CsRbTlInTe2 (Pm)

CsRbTlInTe2 was derived from CsTlTe (P3m1) by making a 2 + 2 superlattice of Tl and In (10-10) planes (on the ordered crystal's own axes), then replacing 50% of the Cs by Rb in an ordered pattern.

The geometry is from r2SCAN (our DFT code, 500 eV cutoff) under symmetry constraints. Single-point runs followed with G0W0@r2SCAN (VASP). Values from PBEsol (our DFT code) follow a separate relaxation.

Computing times, on virtual CPUs of a shared AMD EPYC server
Method | k-points | One run
r2SCAN (our DFT code) | 5×4×2 | 76 s on 2 CPUs
PBEsol (our DFT code) | 5×4×2 | 1.7 min on 1 CPU
r2SCAN+SOC (our DFT code) | 5×4×2 | 1.8 min on 4 CPUs
DD-r2SCANH (our DFT code) | 3×2×1 | 69 s on 2 CPUs
HSE06 (VASP) | 3×3×1 | not given
G0W0@r2SCAN (VASP) | 3×2×1 | not given
evGW0@r2SCAN (VASP) | 3×2×1 | not given
One run is the wall time to compute the 12-atom cell from scratch, at fixed geometry with those k-points, plus any analysis of its bands, orbitals and charges, which differs between methods. One run of DD-r2SCANH (our DFT code) leaves out the run for its permittivity. Semilocal runs correct the energies, forces and stresses of HSE06 (VASP) for a coarse k-mesh, and a single run's time leaves them out.

The G0W0@r2SCAN k-mesh misses a band edge, which was reached by a step of 0.14 eV along the r2SCAN bands. Spin-orbit coupling is left out of the properties listed below, though the crystal holds Te and Tl.

The crystal is monoclinic (Pm). Its primitive cell in fractional coordinates:
a, b, c = 4.866, 6.467, 16.679 Å; α, β, γ = 89.32°, 90°, 90°
Te 0 0.3386 0.1655
Te 0 0.3245 0.6669
Te 0.5 0.4039 0.4116
Te 0.5 0.3985 0.9221
Cs 0 0.9772 0.9968
Cs 0 0.9877 0.489
Rb 0.5 0.0067 0.256
Rb 0.5 0.0126 0.7626
In 0.5 0.5781 0.0948
In 0 0.5934 0.3184
Tl 0.5 0.5803 0.5937
Tl 0 0.5937 0.8227

Property | Method and value
Band gap (eV) | r2SCAN gives 1.34, G0W0@r2SCAN gives 1.87, PBEsol gives 1.10
Formation energy (eV/atom) | r2SCAN gives −0.764, PBEsol gives −0.581
Volume per atom (Å³) | r2SCAN gives 43.73, PBEsol gives 41.68
Bulk modulus (GPa) | PBEsol gives 14

In r2SCAN the gap is indirect; the valence edge is mainly Te p and In s. The self-consistent evGW0@r2SCAN in the program VASP gives a band gap of 1.91 eV. GAM in the program VASP disagrees on the volume per atom, giving 49.41 Å³.

At 0 K, r2SCAN finds a vibration that is very soft or unstable.